Computed properties of YbH4As2 (I41/amd)

YbH4As2 was modelled from YbH4N2 (I41/amd) by replacing N by As.

The geometry is from HSE06 (VASP, 520 eV cutoff) under symmetry constraints. Values from r2SCAN (VASP) and the machine-learned potential MACE-MPA-0 follow a separate relaxation.

Computing times, on virtual CPUs of a shared Intel Xeon server
Method | k-points | One run
HSE06 (VASP) | 3×3×3 | 4.8 min on 4 CPUs
r2SCAN (VASP) | 8×8×8 | 4.2 min on 6 CPUs
MS0 (VASP) | 8×8×8 | 8.8 min on 2 CPUs
SCAN (VASP) | 8×8×8 | 13 min on 2 CPUs
DD-r2SCANH (VASP) | 4×4×4 | 8.5 min on 16 CPUs
MACE-MPA-0 | n/a | under 1 s on 1 CPU
One run is the wall time to compute the 14-atom cell from scratch, at fixed geometry with those k-points, plus any analysis of its bands, orbitals and charges, which differs between methods. One run of DD-r2SCANH (VASP) leaves out the run for its permittivity. Semilocal runs correct the energies, forces and stresses of HSE06 (VASP) for a coarse k-mesh, and a single run's time leaves them out.

A machine-learned potential finds that this structure, once disturbed, distorts and gains at least 166 meV per atom. HSE06: The 4f electrons are frozen in the core as in Yb2+, so there are no 4f levels or moments. r2SCAN: The 4f electrons are frozen in the core as in Yb2+, so there are no 4f levels or moments. HSE06 (VASP): With the Yb_2 pseudopotential, volumes can be far from those in all-electron runs with the same functional: YbO's is 5% smaller and YbF2's over 10% smaller, while YbS's is 4% larger. r2SCAN (VASP): With the Yb_2 pseudopotential, volumes can be far from those in all-electron runs with the same functional: YbO's is 5% smaller and YbF2's over 10% smaller, while YbS's is 4% larger. The HSE06 k-mesh is coarse, which can put its gap about 0.05 eV off.

The crystal is tetragonal (I41/amd). Its primitive cell in fractional coordinates:
a, b, c = 7.936, 7.936, 7.936 Å; α, β, γ = 134.54°, 134.54°, 66.24°
H 0.0092 0.1908 0.8183
H 0.7408 0.0592 0.6817
H 0.9408 0.6225 0.6817
H 0.8092 0.6275 0.8183
H 0.3725 0.1908 0.1817
H 0.3775 0.0592 0.3183
H 0.9408 0.2592 0.3183
H 0.8092 0.9908 0.1817
As 0.732 0.732 0
As 0.018 0.518 0.5
As 0.482 0.982 0.5
As 0.268 0.268 0
Yb 0.25 0.75 0.5
Yb 0.5 0.5 0

At 0 K, MACE-MPA-0 finds it unstable, with imaginary vibration at the zone centre (down to 320i cm⁻¹).

Property | HSE06 | r2SCAN | MACE-MPA-0
Band gap (eV) | 2.72 | 2.09 | n/a
Formation energy (eV/atom) | n/a | −0.287 | −0.244
Volume per atom (Å³) | 17.85 | 17.37 | 16.90
Harmonic-mean electron mass (m_e) | 0.459 | 0.456 | n/a

In HSE06 the gap is direct. The hybrid DD-r2SCANH in the program VASP disagrees on the band gap, giving 3.41 eV.